Orthorhombic ZrFeP from first principles

The starting structure is Materials Project mp-20892.

Method
VASP relaxed the atoms and the lattice in PBE, with PBE PAW potentials (P, Fe_pv, Zr_sv), a 520 eV cutoff, Gaussian smearing of 0.1 eV and 4×7×4 k-points along the computed cell's own vectors. The spins are collinear and spin–orbit coupling is left out, so no moment has an orbital part. An atom's moment is the part within a sphere round it, so the atoms' moments needn't add up to the cell's.

Computing times, on virtual CPUs of a shared Intel Xeon server
Method | k-points | Work | Runs | Total CPU time
PBE (VASP) | 4×7×4 | 1 cell of 12 atoms, relaxed | 6 | 4.5 h
A total includes any relaxation, mostly from another method's geometry, and further runs for band edges, spin states, other properties or references, whose cells and meshes can differ.

The PBE formation energy is against the pure elements, each relaxed by the same method, and has no fitted corrections. In a test on known compounds, such values lay typically 0.05 eV per atom from measured enthalpies, and over 0.18 in one case of ten. It doesn't show whether the crystal is stable against other compounds.

Structure
The crystal is orthorhombic, Pnma (No. 62), with a = 6.320 Å, b = 3.755 Å, c = 7.067 Å. These and the sites are of the conventional cell, and the computed one has 12 atoms.

Element | Site | Position | Spin moment in PBE (μB)
P | 4c | 0.2830, 1/4, 0.3886 | 0.00
Fe | 4c | 0.1457, 1/4, 0.0624 | 0.00
Zr | 4c | 0.0146, 1/4, 0.6860 | 0.00

Results
Property | Method and value
Net spin moment of the 12-atom cell | PBE gives 0.00 μB
Formation energy | PBE gives −1.086 eV/atom
Volume | PBE gives 13.98 Å³ per atom

In PBE the state given has no atom with a moment of 0.1 μB or more, and no gap or one of under 0.1 eV. Its spins started with sizes of 3 μB on Fe. The crystal was first relaxed from a start with parallel spins, and two other patterns of signs were then tried at that geometry. Both ended with much the same moments as the first. An order that wasn't tried may lie lower. The relaxation kept the symmetry of the atoms and their starting spins. Any distortions of under 0.02 Å were then averaged out.